Relaxed structures: AlSb

Films of AlSb with (010) faces were cut to different thicknesses. Each has the bulk's composition, and bare surfaces. The in-plane lattice was held at the bulk's, and all atoms relaxed.

AlSb (Cm), relaxed in PBEsol:
{"group": "Cm", "cell": {"a": 13.233, "b": 3.156, "c": 7.428, "beta": 109.65}, "sites": [["Al", "2a", 0.1478, 0.5, 0.3489], ["Al", "2a", 0.4624, 0, 0.4336], ["Al", "2a", 0.4962, 0.5, 0.1039], ["Sb", "2a", 0.1799, 0, 0.6792], ["Sb", "2a", 0.2993, 0.5, 0.1687], ["Sb", "2a", 0.4144, 0, 0.7658]]}

The (010) surface of AlSb (Cm), 4.8 Å film, relaxed in PBEsol:
18
Lattice="12.8112 0.0598 0 -1.7598 7.2182 0 0 0 16.1913" pbc="T T F"
Al 10.485 1.775 6.68
Al -0.166 3.074 6.721
Sb -0.239 5.828 6.697
Sb 7.551 6.528 6.652
Sb 2.692 6.873 6.679
Al 5.134 5.124 6.791
Al 7.098 0.37 8.096
Al 12.498 0.522 8.096
Sb 2.026 2.038 8.096
Sb 6.522 3.062 8.096
Sb 9.366 3.791 8.096
Al 2.876 4.505 8.096
Al 5.134 5.124 9.401
Al 10.485 1.775 9.511
Al -0.166 3.074 9.471
Sb -0.239 5.828 9.495
Sb 7.551 6.528 9.539
Sb 2.692 6.873 9.512

The (010) surface of AlSb (Cm), 6.4 Å film, relaxed in PBEsol:
24
Lattice="12.8112 0.0598 0 -1.7598 7.2182 0 0 0 17.787" pbc="T T F"
Sb -1.138 5.841 5.84
Sb 1.532 6.839 5.773
Al 2.977 4.901 6.853
Al -0.758 3.519 7.122
Sb 7.922 6.481 7.347
Sb 7.305 2.927 7.384
Al 5.445 4.97 7.414
Sb 1.849 2.58 7.635
Al 0.516 0.069 8.051
Al 7.297 0.366 8.184
Al 11.001 1.493 8.18
Sb 2.263 7.2 8.625
Sb 9.549 3.621 9.162
Al 0.011 3.945 9.603
Al 3.715 5.072 9.607
Al 6.042 3.708 9.736
Sb 7.375 6.219 10.152
Al -0.081 1.331 10.373
Sb 2.396 2.842 10.44
Sb 0.02 6.506 10.403
Al 4.768 7.158 10.665
Al 10.263 1.322 10.934
Sb 6.148 2.262 11.947
Sb 8.818 3.26 12.014

The (010) surface of AlSb (Cm), 8.0 Å film, relaxed in PBEsol:
30
Lattice="12.8112 0.0598 0 -1.7598 7.2182 0 0 0 19.3827" pbc="T T F"
Sb 6.747 6.993 5.58
Sb -0.396 5.656 6.604
Al 10.45 0.784 7.102
Sb 1.705 1.949 7.222
Sb 2.371 6.282 7.163
Al -0.724 3.105 7.343
Al 7.617 1.264 7.648
Sb 9.451 3.371 7.724
Al 6.436 5.778 7.919
Al 12.755 0.143 8.317
Sb 5.721 3.192 8.265
Al 3.055 3.992 8.41
Sb 3.911 0.603 9.691
Al 10.806 2.049 9.691
Al 0.738 2.521 9.691
Sb 0.231 5.507 9.691
Sb 8.453 6.394 9.691
Al 4.851 7.044 9.691
Al 3.055 3.992 10.973
Al 12.755 0.143 11.066
Sb 5.721 3.192 11.117
Al 6.436 5.778 11.464
Al 7.617 1.264 11.735
Sb 9.451 3.371 11.659
Al -0.724 3.105 12.04
Sb 1.705 1.949 12.16
Sb 2.371 6.282 12.22
Al 10.45 0.784 12.28
Sb -0.396 5.656 12.778
Sb 6.747 6.993 13.803

The (010) surface of AlSb (Cm), 9.6 Å film, relaxed in PBEsol:
36
Lattice="12.8112 0.0598 0 -1.7598 7.2182 0 0 0 20.9783" pbc="T T F"
Sb -0.254 6.265 5.34
Al 5.302 4.455 6.423
Sb 7.209 6.434 6.512
Sb 2.289 6.95 6.505
Al -0.735 4.518 7.288
Al 0.457 0.327 7.412
Sb 7.014 2.607 7.39
Al 10.746 1.014 7.49
Al 3.186 4.845 7.932
Sb 1.299 2.869 7.967
Al 5.068 7.168 8.058
Sb 9.707 3.386 8.19
Al 5.668 4.318 9.292
Sb 7.869 6.276 9.398
Sb 1.914 7.222 9.382
Sb -0.721 6.108 9.703
Al -0.04 3.396 10.247
Al 10.749 1.689 10.31
Al 3.464 5.268 10.668
Al 5.486 7.035 10.732
Sb 6.564 2.529 11.275
Sb 2.343 2.637 11.58
Sb 9.199 3.643 11.597
Al 0.143 0.679 11.687
Sb 2.421 6.965 12.789
Al -0.458 3.529 12.92
Al 10.471 1.266 13.046
Sb 6.825 6.508 13.012
Al 3.46 4.593 13.488
Al 5.983 3.966 13.566
Sb -0.272 6.186 13.589
Al 6.55 0.938 13.69
Sb 1.683 2.795 14.466
Sb 9.575 3.371 14.473
Al 12.588 0.876 14.556
Sb 7.032 2.686 15.638
